LaAlSb2S6 (R3m)

This crystal was modelled from BiInSb2Te6 (R3m; itself made from BiSb3Te6 by substitution) by replacing Te by S, then replacing In by Al, then replacing Bi by La.

r2SCAN+D3(BJ): meta-GGA DFT (our DFT code), gave the structure
HSE06+D3(BJ): hybrid DFT (our DFT code), relaxed for itself
rVV10: plane-wave DFT (our DFT code), relaxed for itself

Computing times, on virtual CPUs of a shared AMD EPYC server
Method | k-points | One run
r2SCAN+D3(BJ) (our DFT code) | 8×8×8 | 2.5 min on 1 CPU
r2SCAN+D3(BJ) (VASP) | 8×8×8 | not given
rVV10 (our DFT code) | 8×8×8 | 92 s on 1 CPU
SCAN (VASP) | 8×8×8 | not given
MS1 (VASP) | 8×8×8 | not given
DD-r2SCANH (our DFT code) | 4×4×4 | 82 s on 2 CPUs
HSE06+D3(BJ) (our DFT code) | 4×4×4 | 67 s on 2 CPUs
One run is the wall time to compute the 10-atom cell from scratch, at fixed geometry with those k-points, plus any analysis of its bands, orbitals and charges, which differs between methods. One run of DD-r2SCANH (our DFT code) leaves out the run for its permittivity. Semilocal runs correct the energies, forces and stresses of HSE06+D3(BJ) (our DFT code) for a coarse k-mesh, and a single run's time leaves them out.

A machine-learned potential finds that this structure, once disturbed, distorts and gains at least 32 meV per atom. Spin-orbit coupling is left out of the properties listed below, though the crystal holds Sb. The formation energy's elemental references include the S8 molecule. HSE06+D3(BJ) (our DFT code): In tests on layered crystals, this functional made a layer's own lattice about 1% too small, and put the layers about 3% too close. The HSE06+D3(BJ) k-mesh is coarse, which can put its gap about 0.05 eV off.

Property | r2SCAN+D3(BJ) | HSE06+D3(BJ) | rVV10
Band gap (eV) | 1.20 | 1.31 | 0.83
Formation energy (eV/atom) | −0.959 | −0.967 | −0.916
Volume per atom (Å³) | 23.91 | 22.70 | 24.68
Harmonic-mean electron mass (m_e) | 0.374 | 0.339 | 0.324

In r2SCAN+D3(BJ) the gap is nearly direct; the valence edge is mainly S p.

At 0 K, r2SCAN+D3(BJ) finds it unstable, with imaginary vibration at the zone centre (down to 46i cm⁻¹).

data_LaAlSb2S6
_symmetry_space_group_name_H-M 'R3m'
_symmetry_Int_Tables_number 160
_cell_length_a 3.876
_cell_length_b 3.876
_cell_length_c 55.123
_cell_angle_alpha 90
_cell_angle_beta 90
_cell_angle_gamma 120
loop_
_atom_site_label
_atom_site_fract_x
_atom_site_fract_y
_atom_site_fract_z
Al1 0 0 0.3013
Sb1 0 0 0.6956
Sb2 0 0 0.7985
S1 0 0 0.6177
S2 0 0 0.1062
S3 0 0 0.8959
S4 0 0 0.3878
S5 0 0 0.9961
S6 0 0 0.4989
La1 0 0 0.2021